Ba3Sr2SnS6 (C2)

This crystal was modelled from Ba5SnS6 (C2/m) by replacing 40% of the Ba by Sr in an ordered pattern.

HSE06: hybrid DFT (VASP), gave the structure
r2SCAN: meta-GGA DFT (VASP), relaxed for itself
PET-MAD-S 1.6: machine-learned potential, relaxed for itself

Computing times, on virtual CPUs of a shared Intel Xeon server
Method | k-points | One run
HSE06 (VASP) | 2×2×2 | 7 min on 8 CPUs
r2SCAN (VASP) | 4×4×4 | 5.5 min on 6 CPUs
PET-MAD-S 1.6 | n/a | under 1 s on 1 CPU
One run is the wall time to compute the 12-atom cell from scratch, at fixed geometry with those k-points, plus any analysis of its bands, orbitals and charges, which differs between methods. Semilocal runs correct the energies, forces and stresses of HSE06 (VASP) for a coarse k-mesh, and a single run's time leaves them out.

The formation energy's elemental references include the S8 molecule. The HSE06 k-mesh is coarse, which can put its gap about 0.05 eV off.

The crystal is monoclinic, C2 (No. 5), with a = 7.619 Å, b = 13.197 Å, c = 7.565 Å, β = 109.1°. Its sites are S 4c (0.243, 0.4994, 0.257), 4c (0.225, 0.3376, 0.736), 4c (0.234, 0.1725, 0.244); Sn 2b (0, 0.4831, 1/2); Ba 2a (0, 0.0031, 0), 2a (0, 0.6653, 0), 2b (0, 0.8296, 1/2); Sr 2a (0, 0.3357, 0), 2b (0, 0.1642, 1/2). Ba has 6 S at 3.07 to 3.29 Å; Sr has 6 S at 3.01 to 3.10 Å; Sn has 6 S at 2.80 to 3.40 Å.

Property | HSE06 | r2SCAN | PET-MAD-S 1.6
Band gap (eV) | 2.64 | 2.22 | n/a
Formation energy (eV/atom) | −1.950 | −2.080 | −2.118
Volume per atom (Å³) | 29.95 | 30.14 | 30.05
Bulk modulus (GPa) | n/a | n/a | 43

In HSE06 the gap is indirect; the valence edge is mainly S p and Sn s; the conduction edge is mainly Ba d and Sr d.

At 0 K, PET-MAD-S 1.6 finds no imaginary vibration at the zone centre. Its HSE06 energy of mixing from Ba5SnS6 and Sr5SnS6 in the C2/m structure is +7 meV/atom.